Relaxed structures: Sn2Ge6Se7Te

In Sn2Ge6Se7Te, one Ge atom in 12 (site 1 of 5) was replaced by Al or In. All runs used one cell of 32 atoms, in which the atoms and the lattice relaxed.

Sn2Ge6Se7Te (Cm), relaxed in r2SCAN+rVV10:
{"group": "Cm", "cell": {"a": 9.287, "b": 7.821, "c": 12.01, "beta": 112.6}, "sites": [["Ge", "2a", 0.0031, 0.5, 0.1296], ["Ge", "2a", 0.0037, 0, 0.1305], ["Ge", "2a", 0.3562, 0.5, 0.6047], ["Ge", "2a", 0.3751, 0, 0.621], ["Ge", "4b", 0.377, 0.2512, 0.3788], ["Se", "2a", 0.0418, 0.5, 0.3514], ["Se", "2a", 0.0446, 0, 0.3519], ["Se", "2a", 0.0473, 0.5, 0.8472], ["Se", "4b", 0.1947, 0.251, 0.1542], ["Se", "4b", 0.1994, 0.2462, 0.6392], ["Sn", "4b", 0.2743, 0.2581, 0.8862], ["Te", "2a", 0.0373, 0, 0.8471]]}

Sn2Ge6Se7Te (Cm), relaxed in rVV10:
{"group": "Cm", "cell": {"a": 9.284, "b": 8.08, "c": 12.28, "beta": 112.17}, "sites": [["Ge", "2a", 0.1283, 0.5, 0.3768], ["Ge", "2a", 0.1466, 0, 0.3957], ["Ge", "2a", 0.4924, 0.5, 0.8664], ["Ge", "2a", 0.4934, 0, 0.8698], ["Ge", "4b", 0.1199, 0.2489, 0.6227], ["Se", "2a", 0.4448, 0.5, 0.6443], ["Se", "2a", 0.45, 0, 0.6471], ["Se", "2a", 0.4615, 0, 0.1499], ["Se", "4b", 0.299, 0.2489, 0.8485], ["Se", "4b", 0.3093, 0.2522, 0.3623], ["Sn", "4b", 0.2299, 0.2411, 0.1148], ["Te", "2a", 0.4667, 0.5, 0.1533]]}

Al substituting for Ge (site 1 of 5) in Sn2Ge6Se7Te (Cm), 1 in 12, spin-polarized, relaxed in r2SCAN+rVV10:
32
Lattice="0 7.7931 0 -9.3462 0 0.0126 -0.0152 -3.8966 11.0006" pbc="T T T"
Ge -5.266 0 1.404
Ge -5.272 3.897 1.406
Ge -0.599 3.897 1.399
Al -0.424 0 1.467
Se -3.608 1.947 1.694
Se -8.268 1.967 1.676
Se -8.268 5.827 1.676
Se -3.608 5.846 1.694
Se -1.283 0 3.778
Se -5.935 0 3.862
Se -5.912 3.897 3.87
Se -1.272 3.897 3.85
Ge -2.933 1.942 4.174
Ge -7.588 1.959 4.191
Ge -7.588 5.834 4.191
Ge -2.933 5.851 4.174
Ge -8.893 3.897 6.623
Ge -4.131 0 6.676
Ge -8.802 0 6.837
Ge -4.068 3.897 6.825
Se -5.775 -1.965 7.021
Se -5.775 1.965 7.021
Se -1.15 -1.93 7.072
Se -1.15 1.93 7.072
Se -8.204 0 9.327
Te -8.258 3.897 9.29
Se -3.545 3.897 9.34
Te -3.578 0 9.374
Sn -6.256 -1.873 9.748
Sn -6.256 1.873 9.748
Sn -1.592 -2.066 9.867
Sn -1.592 2.066 9.867

Al substituting for Ge (site 1 of 5) in Sn2Ge6Se7Te (Cm), 1 in 12, spin-polarized, relaxed in rVV10:
32
Lattice="0 8.0501 0 -9.3375 0 0.0182 -0.0213 -4.025 11.3124" pbc="T T T"
Ge -5.219 0 1.447
Ge -5.23 4.025 1.47
Ge -0.6 4.025 1.458
Al -0.38 0 1.625
Se -8.213 2.019 1.714
Se -3.52 2.01 1.712
Se -8.213 6.031 1.714
Se -3.52 6.04 1.712
Se -5.853 0 3.984
Se -1.21 0 3.969
Se -5.82 4.025 4.009
Se -1.21 4.025 3.983
Ge -7.533 2.025 4.309
Ge -2.911 2.015 4.279
Ge -7.533 6.026 4.309
Ge -2.911 6.035 4.279
Ge -8.905 4.025 6.827
Ge -4.17 0 6.858
Ge -8.833 0 7.046
Ge -4.104 4.025 7.047
Se -5.854 -2.027 7.203
Se -1.225 -2.001 7.24
Se -5.854 2.027 7.203
Se -1.225 2.001 7.24
Se -8.288 0 9.613
Te -3.637 0 9.614
Te -8.317 4.025 9.565
Se -3.623 4.025 9.63
Sn -6.294 -1.933 10.007
Sn -6.294 1.933 10.007
Sn -1.621 -2.12 10.107
Sn -1.621 2.12 10.107

In substituting for Ge (site 1 of 5) in Sn2Ge6Se7Te (Cm), 1 in 12, relaxed in r2SCAN+rVV10:
32
Lattice="0 7.791 0 -9.3319 0 0.0357 -0.0439 -3.8955 11.1188" pbc="T T T"
In -0.712 0 1.289
Ge -0.497 3.895 1.437
Ge -5.295 0 1.502
Ge -5.331 3.895 1.539
Se -8.165 2.019 1.72
Se -8.165 5.771 1.72
Se -3.637 1.946 1.762
Se -3.637 5.845 1.762
Se -1.326 0 3.939
Se -1.282 3.895 3.881
Se -5.943 0 3.957
Se -5.896 3.895 4.01
Ge -2.963 1.943 4.239
Ge -7.605 1.965 4.213
Ge -7.605 5.826 4.213
Ge -2.963 5.848 4.239
Ge -8.894 3.895 6.634
Ge -4.12 0 6.802
Ge -8.781 0 6.906
Ge -4.084 3.895 6.92
Se -1.154 -1.928 7.118
Se -1.154 1.928 7.118
Se -5.77 -1.948 7.151
Se -5.77 1.948 7.151
Te -8.248 3.895 9.324
Se -8.227 0 9.427
Se -3.522 3.895 9.439
Te -3.568 0 9.531
Sn -1.57 -2.054 9.881
Sn -6.278 -1.873 9.882
Sn -6.278 1.873 9.882
Sn -1.57 2.054 9.881

In substituting for Ge (site 1 of 5) in Sn2Ge6Se7Te (Cm), 1 in 12, relaxed in rVV10:
32
Lattice="0 8.0662 0 -9.3179 0 0.0451 -0.0539 -4.0331 11.407" pbc="T T T"
In -0.677 0 1.389
Ge -0.473 4.033 1.481
Ge -5.258 0 1.55
Ge -5.303 4.033 1.608
Se -8.078 2.098 1.746
Se -8.078 5.968 1.746
Se -3.562 2.009 1.777
Se -3.562 6.057 1.777
Se -1.217 4.033 4.003
Se -5.868 0 4.082
Se -1.249 0 4.117
Se -5.812 4.033 4.151
Ge -7.56 2.033 4.316
Ge -2.932 2.017 4.328
Ge -7.56 6.034 4.316
Ge -2.932 6.049 4.328
Ge -8.919 4.033 6.811
Ge -4.149 0 6.986
Ge -8.815 0 7.116
Ge -4.127 4.033 7.122
Se -5.846 -2.008 7.317
Se -1.233 -2.005 7.29
Se -5.846 2.008 7.317
Se -1.233 2.005 7.29
Te -8.283 4.033 9.565
Se -8.303 0 9.715
Se -3.617 4.033 9.716
Te -3.622 0 9.787
Sn -1.611 -2.132 10.125
Sn -6.305 -1.938 10.119
Sn -6.305 1.938 10.119
Sn -1.611 2.132 10.125
